Relaxed structures: Cd2CrO4

Hydrostatic pressure was applied to Cd2CrO4. The atoms and the lattice relaxed at each pressure.

Cd2CrO4 (I4/mmm), at 5 GPa, spin-polarized, relaxed in PBE (VASP):
{"group": "I4/mmm", "cell": {"a": 3.647, "c": 12.182}, "sites": [["Cd", "4e", 0, 0, 0.3457], ["Cr", "2a", 0, 0, 0], ["O", "4c", 0, 0.5, 0], ["O", "4e", 0, 0, 0.1639]]}

Cd2CrO4 (I4/mmm), at 10 GPa, spin-polarized, relaxed in PBE (VASP):
{"group": "I4/mmm", "cell": {"a": 3.619, "c": 12.042}, "sites": [["Cd", "4e", 0, 0, 0.3463], ["Cr", "2a", 0, 0, 0], ["O", "4c", 0, 0.5, 0], ["O", "4e", 0, 0, 0.1645]]}

Cd2CrO4 (I4/mmm), at 15 GPa, spin-polarized, relaxed in PBE (VASP):
{"group": "I4/mmm", "cell": {"a": 3.593, "c": 11.924}, "sites": [["Cd", "4e", 0, 0, 0.3469], ["Cr", "2a", 0, 0, 0], ["O", "4c", 0, 0.5, 0], ["O", "4e", 0, 0, 0.1649]]}
